Relaxed structures: In4GaP4Sb

Films of In4GaP4Sb with (010) faces were cut to different thicknesses. Each has the bulk's composition, and bare surfaces. Indices refer to the conventional cell of the ordered crystal (Imm2). On the tetragonal axes of the simpler crystal in which Ga and In aren't told apart, (010) is of the type {100}. The in-plane lattice was held at the bulk's, and all atoms relaxed.

The (010) surface of In4GaP4Sb (Imm2), 4.2 Å film, relaxed in PBEsol:
20
Lattice="4.1806 0 0 0 29.6214 0 0 0 15.0913" pbc="T T F"
Sb 0 19.48 4.914
P 0 13.414 6.227
In 2.09 20.658 6.253
P 0 25.365 6.277
P 0 1.972 6.965
P 0 7.541 7.039
In 2.09 14.564 7.023
In 0 17.636 6.992
In 2.09 26.328 7.275
Ga 0 23.367 7.391
Ga 2.09 8.556 7.7
In 0 11.517 7.816
In 2.09 2.825 8.099
P 2.09 16.782 8.127
P 2.09 22.352 8.052
In 0 29.375 8.068
In 0 5.847 8.838
P 2.09 10.554 8.815
P 2.09 28.225 8.864
Sb 2.09 4.669 10.177

The (010) surface of In4GaP4Sb (Imm2), 6.3 Å film, relaxed in PBEsol:
30
Lattice="4.1806 0 0 0 29.6214 0 0 0 17.1827" pbc="T T F"
Sb 0 19.225 5.998
P 0 1.21 6.284
P 0 7.838 6.339
P 0 13.288 6.288
P 0 24.927 6.412
In 2.09 2.518 6.81
In 2.09 14.564 6.877
In 2.09 20.775 6.852
In 2.09 26.241 6.899
Ga 2.09 8.887 6.952
In 0 0.036 8.591
Sb 2.09 4.714 8.591
In 0 6.577 8.591
P 2.09 10.587 8.591
In 0 12.096 8.591
P 2.09 16.458 8.591
In 0 17.987 8.591
P 2.09 22.622 8.591
Ga 0 23.931 8.591
P 2.09 28.152 8.591
Ga 2.09 8.887 10.231
In 2.09 14.564 10.305
In 2.09 20.775 10.331
In 2.09 26.241 10.284
In 2.09 2.518 10.373
P 0 7.838 10.843
P 0 24.927 10.77
P 0 1.21 10.898
P 0 13.288 10.895
Sb 0 19.225 11.185

The (010) surface of In4GaP4Sb (Imm2), 6.3 Å film, relaxed in r2SCAN:
30
Lattice="4.1977 0 0 0 29.7971 0 0 0 17.1827" pbc="T T F"
Sb 0 19.349 5.995
P 0 1.228 6.287
P 0 7.896 6.345
P 0 13.373 6.29
P 0 25.087 6.42
In 2.099 2.54 6.782
In 2.099 20.904 6.828
Ga 2.099 8.946 6.938
In 2.099 14.654 6.856
In 2.099 26.401 6.88
In 0 0.021 8.591
Sb 2.099 4.731 8.591
In 0 6.591 8.591
P 2.099 10.635 8.591
In 0 12.15 8.591
P 2.099 16.54 8.591
In 0 18.077 8.591
P 2.099 22.744 8.591
Ga 0 24.054 8.591
P 2.099 28.31 8.591
Ga 2.099 8.946 10.245
In 2.099 14.654 10.326
In 2.099 26.401 10.303
In 2.099 2.54 10.4
In 2.099 20.904 10.354
P 0 7.896 10.838
P 0 25.087 10.763
P 0 1.228 10.896
P 0 13.373 10.893
Sb 0 19.349 11.187

The (010) surface of In4GaP4Sb (Imm2), 8.4 Å film, relaxed in PBEsol:
40
Lattice="4.1806 0 0 0 29.6214 0 0 0 19.274" pbc="T T F"
P 0 7.969 6.043
P 0 1.055 6.051
Sb 0 19.331 6.228
P 0 13.392 6.325
In 2.09 2.352 6.592
P 0 24.806 6.651
Ga 2.09 8.9 6.827
In 2.09 14.557 7.128
In 2.09 26.098 7.19
In 2.09 20.738 7.321
In 0 6.407 8.055
Sb 2.09 4.6 8.223
In 0 11.951 8.425
In 0 29.595 8.363
P 2.09 10.474 8.556
In 0 17.864 8.642
P 2.09 28.141 8.642
Ga 0 23.833 8.798
P 2.09 16.381 8.861
P 2.09 22.581 9.018
P 0 7.771 10.256
P 0 1.57 10.413
Ga 2.09 9.022 10.476
In 2.09 3.054 10.632
P 0 13.331 10.632
P 0 25.284 10.717
In 2.09 26.762 10.849
In 2.09 14.784 10.911
Sb 0 19.411 11.051
In 2.09 21.217 11.219
In 0 5.927 11.953
In 0 11.288 12.084
In 0 29.368 12.146
Ga 0 23.711 12.447
P 2.09 9.995 12.623
In 0 17.163 12.682
P 2.09 28.203 12.949
Sb 2.09 4.52 13.046
P 2.09 15.865 13.223
P 2.09 22.78 13.231

The (010) surface of In4GaP4Sb (Imm2), 8.4 Å film, relaxed in r2SCAN:
40
Lattice="4.1977 0 0 0 29.7971 0 0 0 19.274" pbc="T T F"
P 0 1.065 6.045
P 0 8.028 6.051
Sb 0 19.446 6.223
P 0 13.477 6.32
In 2.099 2.368 6.559
P 0 24.959 6.652
Ga 2.099 8.965 6.814
In 2.099 14.653 7.098
In 2.099 26.258 7.161
In 2.099 20.874 7.287
In 0 6.435 8.052
Sb 2.099 4.621 8.202
In 0 12.019 8.418
In 0 29.761 8.357
P 2.099 10.532 8.55
In 0 17.964 8.644
P 2.099 28.298 8.632
Ga 0 23.972 8.796
P 2.099 16.468 8.854
P 2.099 22.709 9.007
P 0 7.81 10.267
P 0 1.57 10.42
Ga 2.099 9.073 10.478
In 2.099 3.065 10.63
P 0 13.4 10.642
P 0 25.431 10.724
In 2.099 14.862 10.917
In 2.099 26.917 10.856
Sb 0 19.52 11.072
In 2.099 21.334 11.222
In 0 5.975 11.987
In 0 11.359 12.113
In 0 29.551 12.176
Ga 0 23.863 12.46
P 2.099 10.06 12.622
In 0 17.266 12.715
P 2.099 28.376 12.954
Sb 2.099 4.547 13.051
P 2.099 15.963 13.229
P 2.099 22.927 13.223
